Crystal record: Se4I4Br3Cl (P1)

This crystal was built from SeICl (P1) by replacing 75% of the Cl by Br in an ordered pattern.

We optimised the atoms and lattice with plane-wave r2SCAN+D3(BJ) in our DFT code. We then ran G0W0@r2SCAN (VASP) on the result. For comparison we relaxed it with rVV10 (our DFT code).

Computing times, on virtual CPUs of a shared AMD EPYC server
Method | k-points | One run
r2SCAN+D3(BJ) (our DFT code) | 4×4×4 | 2.7 min on 2 CPUs
rVV10 (our DFT code) | 4×4×4 | 1.7 min on 2 CPUs
r2SCANh (our DFT code) | 2×2×2 | 72 s on 2 CPUs
HSE06+D3(BJ) (our DFT code) | 2×2×2 | 1.9 min on 1 CPU
G0W0@r2SCAN (VASP) | 2×2×2 | not given
evGW@r2SCAN (VASP) | 2×2×2 | not given
One run is the wall time to compute the 12-atom cell from scratch, at fixed geometry with those k-points, plus any analysis of its bands, orbitals and charges, which differs between methods. Semilocal runs correct the energies, forces and stresses of HSE06+D3(BJ) (our DFT code) for a coarse k-mesh, and a single run's time leaves them out.

The G0W0@r2SCAN gap is rough, as its basis and k-mesh aren't fully converged. Spin-orbit coupling is left out of the properties listed below, though the crystal holds I. The formation energy's elemental references include the Br2 molecule and the I2 molecule.

Property | r2SCAN+D3(BJ) | G0W0@r2SCAN | rVV10
Band gap (eV) | 1.01 | 2.10 | 0.47
Formation energy (eV/atom) | −0.271 | n/a | −0.329
Volume per atom (Å³) | 36.87 | n/a | 36.11
Bulk modulus (GPa) | n/a | n/a | 13

In r2SCAN+D3(BJ) the gap is indirect; the valence edge is mainly Se p, I p and Br p; the conduction edge is mainly I p and Se p. evGW@r2SCAN tends to overestimate gaps. The self-consistent evGW@r2SCAN in the program VASP gives a band gap of 2.53 eV.

At 0 K, r2SCAN+D3(BJ) finds no imaginary vibration at the zone centre.

The crystal is triclinic (P1). Its primitive cell in fractional coordinates:
a, b, c = 7.978, 8.518, 8.523 Å; α, β, γ = 115.52°, 89.26°, 61.64°
Br 0.4528 0.1644 0.2604
Br 0.0813 0.897 0.2327
Br 0.5678 0.8906 0.7343
Cl 0.9428 0.1981 0.783
Se 0.0408 0.9853 0.0059
Se 0.5241 0.9876 0.5114
Se 0.2103 0.6619 0.741
Se 0.6986 0.6684 0.2434
I 0.0509 0.4525 0.2753
I 0.5613 0.4497 0.7757
I 0.5653 0.4511 0.2723
I 0.067 0.4571 0.7782